Relaxed structures: Cs2Rb2Cl3Br

The amount of Te in strained Cs2Rb2Cl3Br was varied, by putting it in place of one Cl atom (next to 4 Br, 2 Cl, 4 Cs and 4 Rb) in cells of 32 and 16 atoms. In each cell the atoms and the lattice normal to the strained plane relaxed.

Te substituting for Cl (next to 4 Br, 2 Cl, 4 Cs and 4 Rb) in Cs2Rb2Cl3Br (Pmm2), under +0.8% of biaxial strain in the (100) plane ({110} on the underlying tetragonal axes), 8.33% Te, spin-polarized, relaxed in PBE:
32
Lattice="0 0 -11.8322 5.9209 8.3951 -5.9161 5.9209 -8.3951 -5.9161" pbc="T T T"
Br 5.949 -2.192 -17.759
Cs 8.881 0.155 -17.819
Cs 5.93 -8.377 -14.79
Rb 5.817 -4.292 -14.79
Te 8.881 -2.199 -14.79
Cs 5.829 0.111 -14.79
Cl 8.881 2.305 -14.79
Rb 5.957 4.192 -14.79
Rb 2.96 4.042 -11.952
Cl 5.923 -6.223 -11.83
Rb 2.96 -4.191 -11.792
Br 5.949 -2.192 -11.822
Cs 2.96 -0.005 -11.799
Cs 8.881 0.155 -11.762
Cl 5.919 2.172 -11.834
Br 5.893 6.203 -11.843
Rb 5.885 -4.203 -8.874
Cl 2.96 -2.172 -8.874
Cl 8.881 -2.153 -8.874
Cs 5.912 0.018 -8.874
Cl 2.96 1.988 -8.874
Cl 8.881 2.207 -8.874
Rb 6.025 4.103 -8.874
Rb 2.96 -4.191 -5.957
Cl 5.923 -6.223 -5.918
Cs 2.96 -0.005 -5.949
Cl 5.919 2.172 -5.914
Br 5.893 6.203 -5.905
Rb 2.96 4.042 -5.796
Cl 2.96 -2.161 -2.958
Cs 0.091 0.111 -2.958
Cl 2.96 2.208 -2.958

Te substituting for Cl (next to 4 Br, 2 Cl, 4 Cs and 4 Rb) in Cs2Rb2Cl3Br (Pmm2), under +0.8% of biaxial strain in the (100) plane ({110} on the underlying tetragonal axes), 16.7% Te, spin-polarized, relaxed in PBE:
16
Lattice="5.9209 0 -5.9811 -5.9209 0 -5.9811 0 8.3951 -5.9811" pbc="T T T"
Cl 0 2.172 -11.962
Br 0 6.207 -11.962
Rb -2.96 4.114 -11.86
Cs 0.087 0.095 -8.972
Cl -2.96 2.189 -8.972
Cl 2.96 2.174 -8.972
Rb -5.81 4.114 -8.972
Rb -0.111 4.114 -8.972
Cl -2.96 6.219 -8.972
Te 2.96 6.194 -8.972
Cs 2.96 0.095 -6.06
Rb -2.96 4.114 -6.083
Cl 0 2.172 -5.981
Br 0 6.207 -5.981
Cs -2.96 0.095 -5.902
Cs -0.087 0.095 -2.991
